Relaxed structures: GeSb2SeTe3

Sheets with different numbers of (0001) layers were taken from layered GeSb2SeTe3, stacked as in the bulk. Indices refer to the conventional cell of the ordered crystal (R3m). Each sheet stands free in vacuum, and its atoms and in-plane lattice relaxed.

GeSb2SeTe3 (R3m), relaxed in rev-vdW-DF2 (Quantum ESPRESSO):
{"group": "R3m", "cell": {"a": 4.219, "c": 40.435}, "sites": [["Ge", "3a", 0, 0, 0.566], ["Sb", "3a", 0, 0, 0.4308], ["Sb", "3a", 0, 0, 0.9963], ["Se", "3a", 0, 0, 0.8697], ["Te", "3a", 0, 0, 0.1405], ["Te", "3a", 0, 0, 0.2851], ["Te", "3a", 0, 0, 0.7117]]}
